Relaxed structures: Zn2WMoN4

In Zn2WMoN4, every Zn atom was replaced by Mg, Cd or Hg. Each began in the structure of Zn2WMoN4, and the atoms and the lattice relaxed within its symmetry.

Zn2WMoN4 (P-6m2), relaxed in PBEsol (GPAW):
{"group": "P-6m2", "cell": {"a": 2.89, "c": 10.705}, "sites": [["Mo", "1f", "2/3", "1/3", 0.5], ["N", "2h", "1/3", "2/3", 0.3802], ["N", "2i", "2/3", "1/3", 0.1208], ["W", "1c", "1/3", "2/3", 0], ["Zn", "2g", 0, 0, 0.2513]]}

Zn2WMoN4 (P-6m2), relaxed in SCAN+rVV10 (VASP):
{"group": "P-6m2", "cell": {"a": 2.897, "c": 10.711}, "sites": [["Mo", "1f", "2/3", "1/3", 0.5], ["N", "2h", "1/3", "2/3", 0.3794], ["N", "2i", "2/3", "1/3", 0.1213], ["W", "1c", "1/3", "2/3", 0], ["Zn", "2g", 0, 0, 0.2511]]}

Zn2WMoN4 (P-6m2), relaxed in AM05 (SIESTA):
{"group": "P-6m2", "cell": {"a": 2.89, "c": 10.741}, "sites": [["Mo", "1f", "2/3", "1/3", 0.5], ["N", "2h", "1/3", "2/3", 0.3803], ["N", "2i", "2/3", "1/3", 0.1206], ["W", "1c", "1/3", "2/3", 0], ["Zn", "2g", 0, 0, 0.2511]]}

Mg2WMoN4 (P-6m2), relaxed in PBEsol (GPAW):
{"group": "P-6m2", "cell": {"a": 2.9, "c": 10.531}, "sites": [["Mg", "2g", 0, 0, 0.2507], ["Mo", "1f", "2/3", "1/3", 0.5], ["N", "2h", "1/3", "2/3", 0.3785], ["N", "2i", "2/3", "1/3", 0.1226], ["W", "1c", "1/3", "2/3", 0]]}

Mg2WMoN4 (P-6m2), relaxed in SCAN+rVV10 (VASP):
{"group": "P-6m2", "cell": {"a": 2.901, "c": 10.505}, "sites": [["Mg", "2g", 0, 0, 0.2505], ["Mo", "1f", "2/3", "1/3", 0.5], ["N", "2h", "1/3", "2/3", 0.377], ["N", "2i", "2/3", "1/3", 0.1237], ["W", "1c", "1/3", "2/3", 0]]}

Mg2WMoN4 (P-6m2), relaxed in AM05 (SIESTA):
{"group": "P-6m2", "cell": {"a": 2.907, "c": 10.602}, "sites": [["Mg", "2g", 0, 0, 0.2505], ["Mo", "1f", "2/3", "1/3", 0.5], ["N", "2h", "1/3", "2/3", 0.379], ["N", "2i", "2/3", "1/3", 0.1219], ["W", "1c", "1/3", "2/3", 0]]}

Cd2WMoN4 (P-6m2), relaxed in PBEsol (GPAW):
{"group": "P-6m2", "cell": {"a": 2.945, "c": 11.896}, "sites": [["Cd", "2g", 0, 0, 0.2512], ["Mo", "1f", "2/3", "1/3", 0.5], ["N", "2h", "1/3", "2/3", 0.3961], ["N", "2i", "2/3", "1/3", 0.1045], ["W", "1c", "1/3", "2/3", 0]]}

Cd2WMoN4 (P-6m2), relaxed in SCAN+rVV10 (VASP):
{"group": "P-6m2", "cell": {"a": 2.958, "c": 11.906}, "sites": [["Cd", "2g", 0, 0, 0.2511], ["Mo", "1f", "2/3", "1/3", 0.5], ["N", "2h", "1/3", "2/3", 0.3953], ["N", "2i", "2/3", "1/3", 0.105], ["W", "1c", "1/3", "2/3", 0]]}

Cd2WMoN4 (P-6m2), relaxed in AM05 (SIESTA):
{"group": "P-6m2", "cell": {"a": 2.951, "c": 11.922}, "sites": [["Cd", "2g", 0, 0, 0.2509], ["Mo", "1f", "2/3", "1/3", 0.5], ["N", "2h", "1/3", "2/3", 0.3963], ["N", "2i", "2/3", "1/3", 0.1041], ["W", "1c", "1/3", "2/3", 0]]}

Hg2WMoN4 (P-6m2), unstable to distortion according to a learned potential, relaxed in PBEsol (GPAW):
{"group": "P-6m2", "cell": {"a": 2.936, "c": 13.435}, "sites": [["Hg", "2g", 0, 0, 0.251], ["Mo", "1f", "2/3", "1/3", 0.5], ["N", "2h", "1/3", "2/3", 0.4133], ["N", "2i", "2/3", "1/3", 0.0876], ["W", "1c", "1/3", "2/3", 0]]}

Hg2WMoN4 (P-6m2), unstable to distortion according to a learned potential, relaxed in SCAN+rVV10 (VASP):
{"group": "P-6m2", "cell": {"a": 2.942, "c": 13.684}, "sites": [["Hg", "2g", 0, 0, 0.251], ["Mo", "1f", "2/3", "1/3", 0.5], ["N", "2h", "1/3", "2/3", 0.4148], ["N", "2i", "2/3", "1/3", 0.0859], ["W", "1c", "1/3", "2/3", 0]]}

Hg2WMoN4 (P-6m2), unstable to distortion according to a learned potential, relaxed in AM05 (SIESTA):
{"group": "P-6m2", "cell": {"a": 2.925, "c": 13.012}, "sites": [["Hg", "2g", 0, 0, 0.251], ["Mo", "1f", "2/3", "1/3", 0.5], ["N", "2h", "1/3", "2/3", 0.4087], ["N", "2i", "2/3", "1/3", 0.0922], ["W", "1c", "1/3", "2/3", 0]]}

Cd2WMoN4 (P-6m2), held on the lattice of Zn2WMoN4, relaxed in r2SCAN (VASP):
{"group": "P-6m2", "cell": {"a": 2.909, "c": 10.755}, "sites": [["Cd", "2g", 0, 0, 0.2511], ["Mo", "1f", "2/3", "1/3", 0.5], ["N", "2h", "1/3", "2/3", 0.3884], ["N", "2i", "2/3", "1/3", 0.1129], ["W", "1c", "1/3", "2/3", 0]]}

Cd2WMoN4 (P-6m2), held on the lattice of Zn2WMoN4, relaxed in PBEsol (GPAW):
{"group": "P-6m2", "cell": {"a": 2.89, "c": 10.704}, "sites": [["Cd", "2g", 0, 0, 0.2512], ["Mo", "1f", "2/3", "1/3", 0.5], ["N", "2h", "1/3", "2/3", 0.3884], ["N", "2i", "2/3", "1/3", 0.113], ["W", "1c", "1/3", "2/3", 0]]}

Cd2WMoN4 (P-6m2), held on the lattice of Zn2WMoN4, relaxed in SCAN+rVV10 (VASP):
{"group": "P-6m2", "cell": {"a": 2.897, "c": 10.711}, "sites": [["Cd", "2g", 0, 0, 0.251], ["Mo", "1f", "2/3", "1/3", 0.5], ["N", "2h", "1/3", "2/3", 0.3883], ["N", "2i", "2/3", "1/3", 0.1128], ["W", "1c", "1/3", "2/3", 0]]}

Cd2WMoN4 (P-6m2), held on the lattice of Zn2WMoN4, relaxed in AM05 (SIESTA):
{"group": "P-6m2", "cell": {"a": 2.89, "c": 10.741}, "sites": [["Cd", "2g", 0, 0, 0.251], ["Mo", "1f", "2/3", "1/3", 0.5], ["N", "2h", "1/3", "2/3", 0.3886], ["N", "2i", "2/3", "1/3", 0.1126], ["W", "1c", "1/3", "2/3", 0]]}
